Relaxed structures: HfTi3Ga2

Films of HfTi3Ga2 were cut with (010) or (110) faces. Each has the bulk's composition, and bare surfaces. Indices refer to the conventional cell of the ordered crystal (Pmc21). The in-plane lattice was held at the bulk's, and all atoms relaxed.

HfTi3Ga2 (Pmc21), relaxed in PBEsol:
{"group": "Pmc2_1", "cell": {"a": 3.444, "b": 8.329, "c": 7.11}, "sites": [["Ga", "2a", 0, 0.3825, 0.199], ["Ga", "2b", 0.5, 0.1258, 0.7], ["Hf", "2a", 0, 0.0882, 0.0002], ["Ti", "2a", 0, 0.3357, 0.5669], ["Ti", "2b", 0.5, 0.1684, 0.3317], ["Ti", "2b", 0.5, 0.416, 0.9012]]}

The (010) surface of HfTi3Ga2 (Pmc21), 8.3 Å film, relaxed in r2SCAN:
12
Lattice="7.1428 0 0 0 3.502 0 0 0 19.8596" pbc="T T F"
Ga 4.962 1.751 6.643
Hf 7.04 0 6.811
Ti 2.303 1.751 7.1
Ti 4.1 0 8.432
Ga 1.51 0 9.02
Ti 6.507 1.751 9.272
Ti 2.935 1.751 10.588
Ga 5.081 0 10.84
Ti 0.528 0 11.428
Ti 5.875 1.751 12.76
Hf 3.469 0 13.048
Ga 1.39 1.751 13.216

The (010) surface of HfTi3Ga2 (Pmc21), 8.3 Å film, relaxed in PBEsol:
12
Lattice="7.1115 0 0 0 3.4428 0 0 0 19.8596" pbc="T T F"
Ga 4.928 1.721 6.599
Hf 7.031 0 6.842
Ti 2.284 1.721 7.133
Ti 4.077 0 8.413
Ga 1.501 0 9.052
Ti 6.484 1.721 9.268
Ti 2.929 1.721 10.591
Ga 5.057 0 10.808
Ti 0.521 0 11.447
Ti 5.84 1.721 12.727
Hf 3.476 0 13.018
Ga 1.372 1.721 13.261

The (110) surface of HfTi3Ga2 (Pmc21), 9.5 Å film, relaxed in r2SCAN:
36
Lattice="7.1428 0 0 0 9.0457 0 0 0 22.0107" pbc="T T F"
Hf 0.006 8.16 6.843
Ti 2.819 3.757 6.963
Ga 1.278 1.568 7.167
Ti 5.79 1.929 7.201
Ga 1.607 6.038 7.327
Ti 4.227 6.442 7.318
Ga 5.048 4.215 8.148
Ga 4.935 8.753 8.144
Ti 0.501 3.869 8.303
Ti 2.362 8.405 8.266
Hf 3.476 1.976 9.144
Ti 6.486 6.47 9.188
Hf 7.124 0.635 9.605
Ti 2.915 5.136 9.621
Ti 5.938 3.322 10.429
Ti 4.051 7.781 10.409
Ga 1.392 2.928 10.645
Ga 1.451 7.38 10.597
Ga 4.963 1.033 11.365
Ga 5.023 5.627 11.414
Ti 2.367 0.638 11.582
Ti 0.48 5.225 11.602
Hf 3.553 3.325 12.405
Ti 6.486 7.871 12.389
Ti 2.915 6.536 12.823
Hf 7.048 1.984 12.866
Ti 4.073 0.091 13.708
Ti 5.934 4.601 13.745
Ga 1.364 4.253 13.867
Ga 1.476 8.791 13.863
Ti 0.656 6.564 14.693
Ga 5.179 6.969 14.684
Ti 2.219 2.031 14.81
Ga 4.849 2.393 14.844
Ti 6.391 0.203 15.048
Hf 3.578 4.846 15.168

The (110) surface of HfTi3Ga2 (Pmc21), 9.5 Å film, relaxed in PBEsol:
36
Lattice="7.1115 0 0 0 9.0144 0 0 0 22.0107" pbc="T T F"
Hf 0.016 8.199 6.892
Ti 2.792 3.815 7.043
Ga 1.307 1.608 7.205
Ti 5.783 1.945 7.255
Ga 1.554 6.061 7.405
Ti 4.177 6.448 7.39
Ga 5.029 4.235 8.207
Ga 4.924 8.751 8.205
Ti 0.5 3.872 8.346
Ti 2.355 8.411 8.296
Hf 3.467 1.992 9.157
Ti 6.444 6.471 9.201
Hf 0.009 0.665 9.611
Ti 2.89 5.143 9.639
Ti 5.928 3.295 10.445
Ti 4.019 7.739 10.415
Ga 1.431 7.373 10.603
Ga 1.405 2.943 10.664
Ga 4.961 1.004 11.346
Ga 4.986 5.589 11.408
Ti 2.372 0.651 11.565
Ti 0.463 5.222 11.596
Hf 3.565 3.282 12.399
Ti 6.446 7.819 12.372
Ti 2.888 6.49 12.81
Hf 7.023 1.955 12.854
Ti 4.056 0.074 13.665
Ti 5.911 4.55 13.714
Ga 1.368 4.21 13.806
Ga 1.473 8.727 13.804
Ti 0.621 6.513 14.621
Ga 5.11 6.9 14.606
Ti 2.227 2.001 14.756
Ga 4.862 2.339 14.806
Ti 6.348 0.131 14.968
Hf 3.571 4.762 15.118
